Pb3SSe2 (P21/m)

The starting structure is that of PbSe (Fm-3m), with 1/3 of the Se replaced by S in one ordered arrangement.

Structure relaxed by HSE06 in the program VASP. Also run on that structure: PBEsol+SOC (VASP). Relaxed separately: r2SCAN (VASP) and the machine-learned potential PET-OMAD-S.

Computing times, on virtual CPUs of a shared Intel Xeon server
Method | k-points | One run
HSE06 (VASP) | 2×4×2 | 6.8 min on 16 CPUs
r2SCAN (VASP) | 4×7×3 | 5.4 min on 2 CPUs
PBEsol+SOC (VASP) | 4×7×3 | 6.3 min on 2 CPUs
TPSS (VASP) | 4×7×3 | 8.4 min on 2 CPUs
OFR2 (VASP) | 4×7×3 | 3.7 min on 2 CPUs
TASK (VASP) | 4×7×3 | 6.9 min on 2 CPUs
PET-OMAD-S | n/a | under 1 s on 1 CPU
One run is the wall time to compute the 12-atom cell from scratch, at fixed geometry with those k-points, plus any analysis of its bands, orbitals and charges, which differs between methods. Semilocal runs correct the energies, forces and stresses of HSE06 (VASP) for a coarse k-mesh, and a single run's time leaves them out.

The formation energy's elemental references include the S8 molecule. The HSE06 k-mesh is coarse, which can put its gap about 0.05 eV off.

The crystal is monoclinic (P21/m). Its primitive cell in extended XYZ format, in Å:
12
Lattice="7.4728 0 0.0001 0 4.314 0 0.0002 0 10.5699" pbc="T T T"
S 4.357 3.236 7.04
S 3.116 1.079 3.531
Se 0.625 1.079 7.011
Se 6.848 3.236 3.559
Se 5.604 1.079 0.039
Se 1.869 3.236 10.531
Pb 6.814 3.236 8.781
Pb 3.149 1.079 8.749
Pb 1.941 3.236 5.254
Pb 0.659 1.079 1.789
Pb 5.532 1.079 5.316
Pb 4.324 3.236 1.821

Band gap (eV): HSE06 gives 0.83, r2SCAN gives 0.68, PBEsol+SOC gives 0.05
Formation energy (eV/atom): HSE06 gives −0.589, r2SCAN gives −0.677, PET-OMAD-S gives −0.534
Volume per atom (Å³): HSE06 gives 28.40, r2SCAN gives 28.52, PET-OMAD-S gives 27.51
Bulk modulus (GPa): PET-OMAD-S gives 49

In HSE06 the gap is direct; the valence edge is mainly Se p and Pb s; the conduction edge is mainly Pb p. TASK in the program VASP disagrees on the band gap, giving 1.44 eV.

At 0 K, PET-OMAD-S finds no imaginary vibration in a supercell of 24 atoms.